Relaxed structures: NiCu

In NiCu, every Ni atom was replaced by Co, Ir or Pt. Each began in the structure of NiCu, and the atoms and the lattice relaxed within its symmetry.

PtCu (Cmmm), unstable to distortion according to a learned potential, relaxed in PBE (Quantum ESPRESSO):
{"group": "Cmmm", "cell": {"a": 2.75, "b": 4.632, "c": 4.443}, "sites": [["Cu", "2c", 0, 0.5, 0.5], ["Pt", "2a", 0, 0, 0]]}

PtCu (Cmmm), held on the lattice of NiCu, relaxed in PBE (Quantum ESPRESSO):
{"group": "Cmmm", "cell": {"a": 2.614, "b": 4.163, "c": 4.179}, "sites": [["Cu", "2c", 0, 0.5, 0.5], ["Pt", "2a", 0, 0, 0]]}
